Relaxed structures from a DFT study of interstitial As in Ta3N5 (Cmcm)

They can include metastable forms and reference structures, such as a clean host or a free molecule. Learned potentials proposed many of the starting structures, and made any amorphous part.

A periodic cell (AsN100Ta60, charge -1), relaxed in r2SCAN:
161
Lattice="5.8084 -5.1308 10.2984 5.8084 -5.1308 -10.2984 13.553 5.1308 0" pbc="T T T"
Ta 15.487 -1.368 -9.69
N 13.552 -1.971 -9.541
N 5.8 -4.658 -9.068
Ta 9.696 -3.135 -7.717
Ta 13.554 -3.119 -7.732
N 11.629 -2.438 -7.73
N 15.488 -2.426 -7.727
N 5.806 -4.7 -6.388
N 9.701 -4.677 -6.375
N 13.558 -4.656 -6.376
N 15.485 0.48 -6.373
N 9.728 -2.041 -5.895
N 13.557 -1.981 -5.912
N 17.425 -1.963 -5.911
N 21.305 -1.984 -5.907
Ta 9.684 -6.517 -5.76
N 5.762 -2.154 -5.836
Ta 7.786 -1.437 -5.777
Ta 11.629 -1.369 -5.767
Ta 15.493 -1.374 -5.772
Ta 19.362 -1.385 -5.757
Ta 5.808 -3.772 -4.512
Ta 9.712 -3.778 -4.526
Ta 13.566 -3.767 -4.532
Ta 17.432 -3.77 -4.522
Ta 15.471 1.358 -4.524
N 3.852 -3.193 -4.352
N 7.763 -3.187 -4.394
N 11.637 -3.175 -4.374
N 15.494 -3.16 -4.385
N 19.371 -3.202 -4.378
N 13.541 1.97 -4.38
N 9.698 -5.636 -3.919
N 13.565 -5.619 -3.921
N 7.736 -0.504 -3.927
N 11.601 -0.486 -3.935
N 15.472 -0.489 -3.928
N 19.363 -0.527 -3.925
N 11.619 -7.849 -2.566
Ta 9.692 -7.159 -2.565
Ta 13.552 -7.155 -2.563
N 5.814 -2.725 -2.575
N 9.688 -2.711 -2.576
N 13.562 -2.69 -2.579
N 17.436 -2.697 -2.572
N 21.311 -2.711 -2.57
Ta 3.873 -2.031 -2.565
Ta 7.752 -2.019 -2.593
Ta 11.623 -2.011 -2.574
Ta 15.5 -2.018 -2.578
Ta 19.375 -2.032 -2.579
N 11.609 2.434 -2.578
N 15.483 2.435 -2.566
Ta 13.546 3.107 -2.571
N 11.613 -0.46 -1.259
N 9.695 -5.618 -1.217
N 13.534 -5.618 -1.231
N 17.423 -5.607 -1.208
N 21.29 -5.616 -1.229
N 3.868 -0.488 -1.22
N 7.736 -0.487 -1.235
N 15.51 -0.47 -1.243
N 19.378 -0.491 -1.223
N 3.878 -3.167 -0.759
N 7.749 -3.172 -0.767
N 15.502 -3.151 -0.77
N 19.373 -3.168 -0.754
N 11.625 -3.144 -0.762
N 9.673 1.972 -0.763
N 13.551 1.969 -0.759
N 9.688 -8.289 -0.743
N 13.549 -8.29 -0.738
Ta 11.618 -8.899 -0.602
Ta 5.82 -3.771 -0.623
Ta 9.689 -3.76 -0.624
Ta 13.565 -3.758 -0.636
Ta 17.436 -3.757 -0.616
Ta 21.305 -3.77 -0.621
Ta 7.74 1.369 -0.634
Ta 11.611 1.369 -0.632
Ta 15.49 1.373 -0.623
Ta 9.697 -6.491 0.632
Ta 13.562 -6.492 0.613
Ta 17.424 -6.493 0.627
Ta 3.873 -1.378 0.62
Ta 7.737 -1.367 0.602
Ta 11.617 -1.357 0.625
Ta 15.521 -1.357 0.606
Ta 19.38 -1.371 0.617
Ta 13.551 3.753 0.621
N 9.668 -1.969 0.729
N 13.572 -1.945 0.734
N 11.628 -7.092 0.79
N 15.489 -7.107 0.774
N 5.81 -1.98 0.759
N 17.447 -1.971 0.75
N 21.31 -1.967 0.768
N 11.614 3.177 0.76
N 15.493 3.16 0.765
N 5.819 -4.653 1.229
N 9.704 -4.634 1.234
N 13.624 -4.625 1.183
N 17.425 -4.642 1.234
N 21.299 -4.649 1.229
N 3.883 0.469 1.232
N 7.744 0.479 1.219
N 11.607 0.506 1.211
N 15.503 0.487 1.22
Ta 13.597 -3.042 2.525
N 11.585 -2.199 2.52
Ta 11.613 -8.272 2.606
N 9.68 -7.561 2.584
N 13.562 -7.609 2.594
Ta 5.808 -3.121 2.572
Ta 9.674 -3.067 2.554
Ta 17.433 -3.109 2.576
Ta 21.302 -3.119 2.572
N 3.878 -2.449 2.574
N 7.752 -2.426 2.565
N 19.367 -2.428 2.582
N 15.53 -2.348 2.553
Ta 11.613 2.023 2.569
Ta 15.488 2.008 2.579
N 13.555 2.677 2.569
As 12.136 -4.772 3.645
N 5.813 -4.656 3.926
N 9.6 -4.657 3.937
N 14.146 -4.679 3.862
N 17.437 -4.649 3.921
N 11.602 0.497 3.927
N 15.491 0.471 3.927
N 5.816 -1.982 4.386
N 9.674 -1.983 4.389
N 13.537 -1.98 4.366
N 17.427 -1.971 4.396
N 21.294 -1.985 4.403
Ta 7.744 -1.372 4.539
Ta 11.6 -1.353 4.524
Ta 15.484 -1.39 4.541
Ta 19.354 -1.376 4.54
Ta 9.655 -6.541 4.562
Ta 13.481 -3.807 5.686
Ta 5.809 -3.771 5.769
Ta 9.665 -3.764 5.792
Ta 17.396 -3.761 5.764
Ta 15.495 1.351 5.764
N 3.88 -3.18 5.918
N 7.741 -3.16 5.921
N 15.478 -3.152 5.907
N 11.554 -3.083 5.981
N 9.698 -5.628 6.388
N 11.616 -0.468 6.392
N 15.487 -0.493 6.38
N 19.364 -0.487 6.38
N 13.541 -2.732 7.71
Ta 11.622 -2.027 7.74
Ta 15.471 -2.043 7.706
N 9.661 -2.709 7.756
N 19.367 -0.483 9.076
N 11.612 -3.163 9.55
Ta 9.677 -3.766 9.688

A periodic cell (AsN100Ta60, charge +1), relaxed in r2SCAN:
161
Lattice="5.8084 -5.1308 10.2984 5.8084 -5.1308 -10.2984 13.553 5.1308 0" pbc="T T T"
Ta 15.496 -1.373 -9.676
N 13.56 -1.972 -9.542
N 5.846 -4.65 -9.077
As 8.241 -5.005 -7.725
Ta 13.551 -3.11 -7.724
Ta 9.624 -2.893 -7.726
N 11.633 -2.389 -7.724
N 15.495 -2.434 -7.723
N 5.849 -4.65 -6.371
N 9.685 -4.653 -6.402
N 13.551 -4.648 -6.377
N 15.493 0.476 -6.377
N 13.559 -1.972 -5.905
N 17.431 -1.973 -5.908
N 21.29 -2.045 -5.854
N 9.668 -1.939 -5.899
Ta 11.634 -1.363 -5.769
Ta 15.494 -1.373 -5.771
Ta 19.358 -1.385 -5.753
Ta 7.718 -1.319 -5.751
Ta 9.686 -6.561 -5.741
Ta 5.815 -3.77 -4.52
Ta 9.684 -3.751 -4.475
Ta 13.558 -3.764 -4.536
Ta 17.424 -3.77 -4.53
Ta 15.495 1.356 -4.533
N 3.877 -3.172 -4.384
N 7.748 -3.152 -4.39
N 11.613 -3.168 -4.403
N 15.491 -3.167 -4.39
N 19.359 -3.176 -4.376
N 13.561 1.963 -4.388
N 9.687 -5.619 -3.931
N 13.56 -5.618 -3.932
N 7.733 -0.458 -3.895
N 11.629 -0.484 -3.925
N 15.499 -0.491 -3.928
N 19.358 -0.492 -3.918
N 11.623 -7.836 -2.575
Ta 9.687 -7.155 -2.563
Ta 13.548 -7.142 -2.577
N 5.814 -2.705 -2.574
N 9.681 -2.721 -2.593
N 13.551 -2.69 -2.584
N 17.43 -2.707 -2.572
N 21.307 -2.714 -2.576
Ta 3.879 -2.024 -2.585
Ta 7.741 -2.011 -2.572
Ta 11.627 -2.012 -2.578
Ta 15.5 -2.023 -2.577
Ta 19.367 -2.03 -2.57
N 11.621 2.424 -2.577
N 15.498 2.416 -2.573
Ta 13.559 3.101 -2.579
N 13.538 -5.589 -1.255
N 9.681 -5.619 -1.228
N 17.438 -5.615 -1.225
N 21.307 -5.622 -1.221
N 3.875 -0.488 -1.217
N 7.752 -0.487 -1.218
N 11.603 -0.486 -1.231
N 15.511 -0.5 -1.231
N 19.371 -0.493 -1.227
N 9.685 -8.303 -0.766
N 13.555 -8.282 -0.758
N 3.885 -3.156 -0.756
N 7.751 -3.163 -0.764
N 11.608 -3.152 -0.768
N 15.49 -3.171 -0.766
N 19.369 -3.167 -0.761
N 9.682 1.964 -0.759
N 13.549 1.955 -0.772
Ta 11.622 -8.901 -0.629
Ta 5.825 -3.776 -0.619
Ta 9.682 -3.766 -0.609
Ta 17.429 -3.762 -0.62
Ta 21.303 -3.774 -0.617
Ta 13.548 -3.746 -0.633
Ta 7.75 1.366 -0.614
Ta 11.614 1.36 -0.62
Ta 15.484 1.361 -0.633
Ta 9.68 -6.505 0.611
Ta 13.527 -6.45 0.603
Ta 17.444 -6.494 0.62
Ta 3.877 -1.429 0.594
Ta 7.746 -1.371 0.627
Ta 11.614 -1.368 0.619
Ta 15.491 -1.386 0.609
Ta 19.368 -1.383 0.618
Ta 13.55 3.746 0.604
N 11.612 -7.109 0.739
N 15.477 -7.069 0.748
N 15.481 3.087 0.705
N 5.813 -1.984 0.766
N 9.678 -1.979 0.761
N 13.549 -1.955 0.753
N 17.433 -1.977 0.759
N 21.307 -1.981 0.764
N 11.622 3.157 0.759
N 5.832 -4.664 1.221
N 9.684 -4.655 1.225
N 21.301 -4.654 1.228
N 13.531 -4.609 1.213
N 17.435 -4.647 1.226
N 7.743 0.482 1.228
N 11.614 0.482 1.224
N 15.47 0.457 1.221
N 3.88 0.479 1.253
Ta 11.637 -8.186 2.574
N 9.707 -7.577 2.574
N 13.504 -7.236 2.574
Ta 5.814 -3.144 2.574
Ta 9.678 -3.116 2.574
Ta 13.546 -3.092 2.574
Ta 17.426 -3.112 2.574
Ta 21.302 -3.121 2.574
N 3.872 -2.535 2.574
N 7.752 -2.434 2.575
N 11.611 -2.417 2.575
N 15.49 -2.434 2.575
N 19.371 -2.44 2.575
Ta 11.623 2.014 2.575
Ta 15.48 1.953 2.575
N 13.563 2.703 2.575
N 5.832 -4.664 3.928
N 9.684 -4.655 3.924
N 13.531 -4.609 3.937
N 17.434 -4.647 3.923
N 11.615 0.482 3.925
N 15.471 0.456 3.928
N 11.612 -7.11 4.41
N 5.813 -1.985 4.383
N 9.678 -1.979 4.388
N 13.548 -1.955 4.397
N 17.433 -1.977 4.39
N 21.307 -1.981 4.385
Ta 9.679 -6.505 4.539
Ta 7.746 -1.371 4.522
Ta 11.612 -1.367 4.531
Ta 15.49 -1.386 4.541
Ta 19.368 -1.383 4.532
Ta 5.826 -3.777 5.767
Ta 9.683 -3.767 5.756
Ta 17.43 -3.762 5.769
Ta 13.549 -3.744 5.782
Ta 15.485 1.361 5.782
N 3.886 -3.156 5.906
N 7.751 -3.164 5.913
N 11.608 -3.152 5.918
N 15.491 -3.171 5.916
N 9.681 -5.619 6.378
N 11.603 -0.485 6.38
N 15.511 -0.5 6.38
N 19.371 -0.493 6.377
N 9.681 -2.721 7.742
N 13.552 -2.69 7.733
Ta 11.628 -2.012 7.727
Ta 15.5 -2.022 7.726
N 19.359 -0.492 9.067
Ta 9.684 -3.75 9.62
N 11.614 -3.168 9.552

A periodic cell (AsN100Ta60, charge +3), relaxed in r2SCAN:
161
Lattice="5.8084 -5.1308 10.2984 5.8084 -5.1308 -10.2984 13.553 5.1308 0" pbc="T T T"
Ta 15.498 -1.376 -9.682
N 13.562 -1.976 -9.54
N 5.81 -4.661 -9.087
Ta 9.686 -3.121 -7.74
Ta 13.556 -3.116 -7.721
N 11.627 -2.43 -7.729
N 15.497 -2.426 -7.726
N 13.567 -4.654 -6.374
N 9.69 -4.636 -6.359
N 15.493 0.492 -6.363
N 5.816 -4.6 -6.337
N 9.725 -1.95 -5.92
N 13.572 -1.98 -5.909
N 17.434 -1.967 -5.917
N 21.298 -1.962 -5.915
Ta 9.68 -6.499 -5.772
Ta 11.664 -1.362 -5.77
Ta 15.504 -1.37 -5.779
Ta 19.365 -1.371 -5.789
Ta 7.863 -1.458 -5.634
Ta 5.814 -3.801 -4.492
Ta 9.723 -3.785 -4.514
Ta 13.572 -3.767 -4.533
Ta 17.434 -3.761 -4.539
Ta 15.459 1.342 -4.516
N 11.629 -3.17 -4.389
N 15.502 -3.156 -4.392
N 3.886 -3.121 -4.419
N 7.743 -3.12 -4.413
N 19.364 -3.118 -4.402
N 13.554 1.964 -4.395
N 9.678 -5.615 -3.913
N 13.564 -5.619 -3.924
N 7.915 -0.462 -3.906
N 11.638 -0.491 -3.923
N 15.501 -0.487 -3.919
N 19.364 -0.466 -3.907
N 11.619 -7.835 -2.575
Ta 9.674 -7.158 -2.575
Ta 13.54 -7.142 -2.575
N 5.812 -2.667 -2.58
N 9.683 -2.717 -2.571
N 13.558 -2.714 -2.572
N 17.432 -2.708 -2.577
N 21.297 -2.707 -2.576
Ta 11.627 -2.022 -2.57
Ta 15.502 -2.028 -2.574
Ta 19.364 -2.028 -2.556
N 11.622 2.434 -2.583
N 15.497 2.422 -2.583
Ta 13.563 3.118 -2.582
Ta 3.869 -1.998 -2.526
Ta 7.757 -2.001 -2.524
N 9.68 -5.616 -1.222
N 13.555 -5.615 -1.224
N 17.432 -5.61 -1.224
N 21.308 -5.616 -1.23
N 3.899 -0.476 -1.219
N 7.716 -0.473 -1.221
N 11.616 -0.485 -1.229
N 15.503 -0.481 -1.234
N 19.366 -0.481 -1.228
N 9.681 -8.29 -0.763
N 13.566 -8.288 -0.765
N 3.874 -3.155 -0.763
N 7.744 -3.155 -0.759
N 15.495 -3.159 -0.762
N 19.366 -3.159 -0.763
N 9.682 1.97 -0.77
N 13.554 1.97 -0.77
N 11.62 -3.166 -0.749
Ta 11.624 -8.89 -0.646
Ta 5.809 -3.765 -0.617
Ta 9.685 -3.769 -0.633
Ta 13.564 -3.764 -0.637
Ta 17.43 -3.759 -0.621
Ta 21.3 -3.768 -0.625
Ta 7.747 1.384 -0.601
Ta 11.617 1.371 -0.627
Ta 15.487 1.37 -0.625
Ta 9.668 -6.512 0.605
Ta 13.573 -6.511 0.609
Ta 17.439 -6.496 0.626
Ta 3.863 -1.372 0.629
Ta 7.71 -1.356 0.616
Ta 11.618 -1.354 0.61
Ta 15.522 -1.353 0.598
Ta 19.366 -1.365 0.618
Ta 13.553 3.745 0.596
N 11.622 -7.118 0.713
N 15.501 -7.104 0.757
N 5.798 -1.969 0.76
N 9.67 -1.95 0.76
N 13.564 -1.951 0.756
N 17.436 -1.968 0.753
N 21.299 -1.975 0.754
N 11.621 3.152 0.752
N 15.488 3.155 0.754
N 21.301 -4.654 1.221
N 5.807 -4.643 1.22
N 9.623 -4.638 1.239
N 13.621 -4.637 1.237
N 17.434 -4.646 1.223
N 3.864 0.482 1.228
N 7.739 0.485 1.227
N 11.619 0.485 1.22
N 15.497 0.487 1.22
Ta 11.619 -8.294 2.508
Ta 21.301 -3.129 2.549
Ta 9.641 -3.038 2.504
Ta 13.599 -3.037 2.501
N 9.685 -7.579 2.582
N 13.559 -7.572 2.58
Ta 5.785 -3.113 2.574
Ta 17.446 -3.117 2.566
N 3.864 -2.419 2.575
N 7.726 -2.431 2.569
N 11.619 -2.415 2.558
N 15.508 -2.429 2.567
N 19.365 -2.43 2.567
Ta 11.616 2.015 2.571
Ta 15.48 2.017 2.572
N 13.554 2.721 2.575
As 11.622 -5.296 3.145
N 10.034 -4.657 3.944
N 13.211 -4.658 3.945
N 5.785 -4.643 3.918
N 17.448 -4.646 3.923
N 11.622 0.475 3.917
N 15.472 0.486 3.92
N 11.623 -6.929 4.305
N 5.808 -1.969 4.387
N 9.677 -2.017 4.386
N 13.557 -2.017 4.386
N 17.413 -1.973 4.385
N 21.261 -1.948 4.375
Ta 7.739 -1.37 4.536
Ta 11.618 -1.377 4.527
Ta 15.486 -1.363 4.534
Ta 19.32 -1.36 4.526
Ta 9.567 -6.591 4.661
Ta 5.801 -3.761 5.762
Ta 17.427 -3.772 5.769
Ta 9.685 -3.716 5.847
Ta 13.556 -3.716 5.849
Ta 15.487 1.377 5.762
N 7.742 -3.165 5.9
N 15.493 -3.162 5.898
N 3.868 -3.15 5.908
N 11.62 -3.144 5.939
N 9.521 -5.593 6.389
N 11.631 -0.48 6.367
N 15.482 -0.478 6.369
N 19.342 -0.483 6.366
N 9.683 -2.708 7.714
N 13.559 -2.706 7.714
Ta 11.625 -1.995 7.734
Ta 15.517 -2.004 7.724
N 19.374 -0.486 9.062
N 11.622 -3.153 9.533
Ta 9.693 -3.757 9.694

A periodic cell (AsN100Ta60, atomic moments summing to 0.6 μB), relaxed in r2SCAN:
161
Lattice="5.8084 -5.1308 10.2984 5.8084 -5.1308 -10.2984 13.553 5.1308 0" pbc="T T T"
Ta 15.486 -1.368 -9.682
N 13.549 -1.974 -9.538
N 5.799 -4.659 -9.07
Ta 9.685 -3.134 -7.716
Ta 13.549 -3.117 -7.725
N 11.623 -2.433 -7.726
N 15.484 -2.425 -7.726
N 5.796 -4.705 -6.381
N 9.694 -4.668 -6.37
N 13.556 -4.655 -6.375
N 15.486 0.477 -6.372
N 9.702 -2.012 -5.899
N 13.551 -1.98 -5.91
N 17.421 -1.975 -5.904
N 21.305 -1.987 -5.907
Ta 9.683 -6.514 -5.76
N 5.756 -2.16 -5.823
Ta 7.754 -1.435 -5.76
Ta 11.619 -1.369 -5.77
Ta 15.488 -1.375 -5.771
Ta 19.36 -1.397 -5.755
Ta 5.801 -3.783 -4.503
Ta 9.699 -3.775 -4.525
Ta 13.559 -3.765 -4.532
Ta 17.428 -3.768 -4.523
Ta 15.475 1.352 -4.524
N 7.755 -3.178 -4.388
N 11.627 -3.168 -4.378
N 15.49 -3.165 -4.385
N 19.368 -3.207 -4.378
N 13.545 1.967 -4.38
N 3.852 -3.197 -4.349
N 9.692 -5.629 -3.917
N 13.557 -5.618 -3.921
N 7.673 -0.495 -3.945
N 11.613 -0.485 -3.933
N 15.471 -0.494 -3.926
N 19.365 -0.534 -3.921
N 11.622 -7.843 -2.567
Ta 9.692 -7.157 -2.566
Ta 13.553 -7.154 -2.57
N 5.811 -2.727 -2.57
N 9.683 -2.7 -2.575
N 13.56 -2.697 -2.576
N 17.433 -2.708 -2.574
N 21.311 -2.713 -2.57
Ta 3.872 -2.034 -2.559
Ta 7.743 -2.023 -2.576
Ta 11.62 -2.012 -2.576
Ta 15.499 -2.023 -2.578
Ta 19.375 -2.038 -2.576
N 11.612 2.445 -2.578
N 15.483 2.432 -2.565
Ta 13.553 3.114 -2.57
N 11.608 -0.453 -1.26
N 9.689 -5.616 -1.217
N 13.538 -5.617 -1.229
N 17.429 -5.621 -1.224
N 21.299 -5.613 -1.227
N 3.875 -0.49 -1.219
N 7.744 -0.485 -1.237
N 15.512 -0.473 -1.242
N 19.375 -0.496 -1.222
N 3.878 -3.169 -0.755
N 7.748 -3.169 -0.769
N 15.5 -3.156 -0.768
N 19.372 -3.173 -0.754
N 11.623 -3.144 -0.764
N 9.668 1.976 -0.763
N 13.551 1.972 -0.759
N 9.69 -8.288 -0.746
N 13.558 -8.288 -0.748
Ta 11.622 -8.897 -0.605
Ta 5.815 -3.778 -0.619
Ta 9.691 -3.76 -0.622
Ta 13.563 -3.758 -0.64
Ta 17.434 -3.765 -0.622
Ta 21.308 -3.764 -0.616
Ta 7.739 1.367 -0.617
Ta 11.61 1.382 -0.633
Ta 15.49 1.373 -0.623
Ta 9.697 -6.494 0.629
Ta 13.562 -6.494 0.608
Ta 17.423 -6.501 0.624
Ta 3.874 -1.378 0.622
Ta 7.735 -1.369 0.602
Ta 15.526 -1.356 0.599
Ta 19.379 -1.373 0.619
Ta 11.607 -1.344 0.605
Ta 13.552 3.755 0.618
N 9.667 -1.967 0.734
N 17.446 -1.977 0.748
N 13.568 -1.934 0.728
N 11.628 -7.101 0.777
N 15.488 -7.109 0.774
N 5.81 -1.983 0.76
N 21.311 -1.97 0.768
N 11.613 3.179 0.759
N 15.492 3.16 0.764
N 5.817 -4.655 1.232
N 9.714 -4.633 1.237
N 13.621 -4.621 1.199
N 17.42 -4.649 1.225
N 21.296 -4.65 1.229
N 3.887 0.471 1.23
N 7.737 0.479 1.22
N 11.602 0.511 1.208
N 15.503 0.486 1.22
Ta 13.575 -2.987 2.519
N 11.583 -2.172 2.524
Ta 11.609 -8.289 2.603
N 9.681 -7.56 2.585
N 13.553 -7.627 2.593
Ta 5.804 -3.12 2.574
Ta 9.67 -3.058 2.559
Ta 17.431 -3.111 2.571
Ta 21.301 -3.119 2.574
N 3.876 -2.444 2.576
N 7.752 -2.425 2.568
N 15.526 -2.355 2.556
N 19.365 -2.432 2.581
Ta 11.611 2.027 2.567
Ta 15.486 2.012 2.575
N 13.553 2.683 2.569
As 12.088 -4.892 3.314
N 5.81 -4.655 3.925
N 9.622 -4.661 3.936
N 13.977 -4.653 3.876
N 17.424 -4.648 3.921
N 11.604 0.497 3.923
N 15.487 0.473 3.922
N 5.814 -1.98 4.385
N 9.675 -1.987 4.397
N 13.538 -1.994 4.376
N 17.424 -1.972 4.396
N 21.292 -1.988 4.402
Ta 7.742 -1.371 4.54
Ta 15.491 -1.377 4.532
Ta 19.356 -1.374 4.537
Ta 11.599 -1.35 4.513
Ta 9.655 -6.542 4.567
Ta 5.808 -3.769 5.769
Ta 9.665 -3.775 5.792
Ta 13.539 -3.763 5.78
Ta 17.419 -3.765 5.764
Ta 15.494 1.356 5.767
N 3.879 -3.172 5.917
N 7.741 -3.165 5.919
N 11.6 -3.16 5.914
N 15.485 -3.161 5.914
N 9.687 -5.632 6.39
N 11.608 -0.483 6.381
N 15.492 -0.492 6.375
N 19.365 -0.487 6.375
N 9.677 -2.71 7.73
N 13.549 -2.729 7.701
Ta 11.612 -2.021 7.721
Ta 15.49 -2.021 7.721
N 19.374 -0.482 9.073
N 11.615 -3.163 9.538
Ta 9.685 -3.77 9.69

A periodic cell (AsN100Ta60, charge +2, atomic moments summing to 0.7 μB), relaxed in r2SCAN:
161
Lattice="5.8084 -5.1308 10.2984 5.8084 -5.1308 -10.2984 13.553 5.1308 0" pbc="T T T"
Ta 15.497 -1.369 -9.681
N 13.566 -1.974 -9.543
N 5.834 -4.652 -9.078
As 8.178 -5.075 -7.722
Ta 13.584 -3.114 -7.724
Ta 9.717 -2.914 -7.726
N 11.651 -2.405 -7.724
N 15.502 -2.435 -7.724
N 5.839 -4.652 -6.37
N 9.55 -4.651 -6.416
N 13.564 -4.648 -6.376
N 15.489 0.48 -6.375
N 9.691 -1.954 -5.905
N 13.566 -1.974 -5.905
N 17.427 -1.977 -5.908
N 21.293 -2 -5.868
Ta 11.65 -1.354 -5.75
Ta 15.496 -1.369 -5.766
Ta 7.728 -1.343 -5.759
Ta 9.702 -6.59 -5.693
Ta 19.344 -1.388 -5.74
Ta 5.813 -3.769 -4.522
Ta 13.561 -3.767 -4.531
Ta 17.421 -3.774 -4.526
Ta 9.684 -3.742 -4.466
Ta 15.491 1.363 -4.534
N 3.876 -3.163 -4.389
N 7.743 -3.153 -4.395
N 11.618 -3.169 -4.404
N 15.493 -3.166 -4.385
N 19.36 -3.171 -4.379
N 13.56 1.971 -4.389
N 9.739 -5.609 -3.926
N 13.563 -5.618 -3.926
N 7.737 -0.471 -3.912
N 11.634 -0.48 -3.92
N 15.497 -0.486 -3.925
N 19.344 -0.487 -3.913
N 11.621 -7.836 -2.574
Ta 13.545 -7.141 -2.573
N 5.813 -2.705 -2.576
N 9.68 -2.729 -2.601
N 13.552 -2.696 -2.58
N 17.429 -2.706 -2.571
N 21.307 -2.703 -2.578
Ta 3.88 -2.018 -2.603
Ta 7.738 -2.011 -2.576
Ta 11.633 -2.016 -2.574
Ta 15.499 -2.02 -2.578
Ta 19.365 -2.025 -2.565
N 11.62 2.425 -2.578
N 15.499 2.427 -2.572
Ta 13.556 3.105 -2.583
Ta 9.689 -7.149 -2.544
N 9.674 -5.616 -1.226
N 13.545 -5.602 -1.238
N 17.442 -5.611 -1.229
N 21.306 -5.617 -1.224
N 3.927 -0.478 -1.223
N 7.755 -0.488 -1.223
N 11.607 -0.49 -1.23
N 15.504 -0.489 -1.231
N 19.372 -0.487 -1.227
N 9.684 -8.295 -0.76
N 13.552 -8.284 -0.753
N 7.753 -3.162 -0.767
N 11.612 -3.158 -0.77
N 15.49 -3.162 -0.763
N 19.368 -3.16 -0.76
N 3.885 -3.144 -0.753
N 9.684 1.965 -0.764
N 13.551 1.96 -0.77
Ta 11.621 -8.9 -0.627
Ta 5.835 -3.776 -0.622
Ta 9.685 -3.763 -0.604
Ta 13.552 -3.752 -0.624
Ta 17.428 -3.753 -0.621
Ta 21.299 -3.768 -0.616
Ta 7.752 1.364 -0.618
Ta 11.611 1.357 -0.623
Ta 15.479 1.361 -0.637
Ta 3.893 -1.457 0.546
Ta 9.672 -6.502 0.617
Ta 13.536 -6.474 0.61
Ta 17.46 -6.484 0.601
Ta 7.757 -1.368 0.624
Ta 11.62 -1.372 0.621
Ta 15.491 -1.38 0.614
Ta 19.364 -1.376 0.622
Ta 13.536 3.744 0.591
N 15.484 3.131 0.718
N 11.611 -7.101 0.755
N 15.499 -7.083 0.756
N 5.821 -1.97 0.765
N 9.685 -1.98 0.76
N 13.554 -1.967 0.755
N 17.43 -1.975 0.758
N 21.301 -1.977 0.764
N 11.619 3.154 0.759
N 5.823 -4.652 1.22
N 9.682 -4.652 1.225
N 21.298 -4.651 1.226
N 13.543 -4.631 1.221
N 17.437 -4.646 1.225
N 7.757 0.483 1.226
N 11.623 0.479 1.222
N 15.479 0.473 1.217
N 3.747 0.481 1.268
Ta 11.604 -8.197 2.574
N 9.685 -7.57 2.575
N 13.539 -7.392 2.574
Ta 5.816 -3.13 2.574
Ta 9.682 -3.114 2.574
Ta 13.55 -3.104 2.575
Ta 17.424 -3.112 2.575
Ta 21.289 -3.12 2.574
N 3.875 -2.491 2.574
N 7.752 -2.428 2.575
N 11.617 -2.423 2.575
N 15.491 -2.426 2.575
N 19.363 -2.429 2.575
Ta 11.63 2.008 2.575
Ta 15.482 1.966 2.574
N 13.564 2.697 2.575
N 5.823 -4.652 3.93
N 9.682 -4.653 3.924
N 13.544 -4.632 3.928
N 17.436 -4.646 3.925
N 11.623 0.479 3.928
N 15.48 0.473 3.932
N 11.611 -7.102 4.394
N 5.821 -1.97 4.383
N 9.684 -1.98 4.389
N 13.553 -1.967 4.395
N 17.429 -1.975 4.391
N 21.3 -1.977 4.385
Ta 9.673 -6.502 4.533
Ta 7.757 -1.368 4.525
Ta 11.619 -1.372 4.529
Ta 15.49 -1.38 4.536
Ta 19.363 -1.377 4.528
Ta 5.836 -3.777 5.771
Ta 9.686 -3.764 5.753
Ta 13.553 -3.752 5.772
Ta 17.429 -3.754 5.77
Ta 15.48 1.361 5.786
N 7.754 -3.163 5.916
N 11.613 -3.158 5.919
N 15.49 -3.162 5.913
N 3.886 -3.144 5.903
N 9.675 -5.616 6.375
N 11.607 -0.49 6.38
N 15.504 -0.489 6.381
N 19.371 -0.487 6.376
N 13.552 -2.696 7.729
Ta 11.633 -2.016 7.723
Ta 15.499 -2.021 7.728
N 9.68 -2.728 7.75
N 19.345 -0.487 9.063
Ta 9.683 -3.742 9.614
N 11.617 -3.169 9.553
